Relaxed structures: AlBNP

In AlBNP, a fraction x of the P atoms was replaced by Sb. Every composition used one cell of 12 atoms with 3 of these sites, and the atoms and the lattice relaxed.

AlBNP (P3m1), relaxed in vdW-DF3-opt2 (Quantum ESPRESSO):
{"group": "P3m1", "cell": {"a": 3.166, "c": 5.327}, "sites": [["Al", "1a", 0, 0, 0.0466], ["B", "1b", "1/3", "2/3", 0.4542], ["N", "1b", "1/3", "2/3", 0.153], ["P", "1a", 0, 0, 0.5961]]}

Al3B3N3SbP2 (P31m), relaxed in PBEsol (GPAW):
{"group": "P31m", "cell": {"a": 5.594, "c": 5.45}, "sites": [["Al", "1a", 0, 0, 0.0981], ["Al", "2b", "1/3", "2/3", 0.0369], ["B", "3c", 0, 0.3632, 0.4429], ["N", "3c", 0, 0.3435, 0.1515], ["P", "2b", "1/3", "2/3", 0.5856], ["Sb", "1a", 0, 0, 0.6236]]}

Al3B3N3SbP2 (P31m), relaxed in vdW-DF3-opt2 (Quantum ESPRESSO):
{"group": "P31m", "cell": {"a": 5.612, "c": 5.47}, "sites": [["Al", "1a", 0, 0, 0.0965], ["Al", "2b", "1/3", "2/3", 0.0366], ["B", "3c", 0, 0.6358, 0.4437], ["N", "3c", 0, 0.6564, 0.1513], ["P", "2b", "1/3", "2/3", 0.5859], ["Sb", "1a", 0, 0, 0.6234]]}

Al3B3N3Sb2P (P31m), relaxed in PBEsol (GPAW):
{"group": "P31m", "cell": {"a": 5.734, "c": 5.595}, "sites": [["Al", "1a", 0, 0, 0.0295], ["Al", "2b", "1/3", "2/3", 0.0842], ["B", "3c", 0, 0.6948, 0.4333], ["N", "3c", 0, 0.6755, 0.1499], ["P", "1a", 0, 0, 0.5745], ["Sb", "2b", "1/3", "2/3", 0.6139]]}

Al3B3N3Sb2P (P31m), relaxed in vdW-DF3-opt2 (Quantum ESPRESSO):
{"group": "P31m", "cell": {"a": 5.758, "c": 5.622}, "sites": [["Al", "1a", 0, 0, 0.0296], ["Al", "2b", "1/3", "2/3", 0.0827], ["B", "3c", 0, 0.3044, 0.4341], ["N", "3c", 0, 0.3245, 0.1502], ["P", "1a", 0, 0, 0.5746], ["Sb", "2b", "1/3", "2/3", 0.6139]]}

AlBNSb (P3m1), relaxed in r2SCAN (VASP):
{"group": "P3m1", "cell": {"a": 3.411, "c": 5.762}, "sites": [["Al", "1a", 0, 0, 0.0758], ["B", "1c", "2/3", "1/3", 0.424], ["N", "1c", "2/3", "1/3", 0.1468], ["Sb", "1a", 0, 0, 0.6035]]}

AlBNSb (P3m1), relaxed in PBEsol (GPAW):
{"group": "P3m1", "cell": {"a": 3.401, "c": 5.745}, "sites": [["Al", "1a", 0, 0, 0.0745], ["B", "1c", "2/3", "1/3", 0.4239], ["N", "1c", "2/3", "1/3", 0.1483], ["Sb", "1a", 0, 0, 0.6033]]}

AlBNSb (P3m1), relaxed in vdW-DF3-opt2 (Quantum ESPRESSO):
{"group": "P3m1", "cell": {"a": 3.419, "c": 5.78}, "sites": [["Al", "1a", 0, 0, 0.0731], ["B", "1b", "1/3", "2/3", 0.4243], ["N", "1b", "1/3", "2/3", 0.1491], ["Sb", "1a", 0, 0, 0.6035]]}
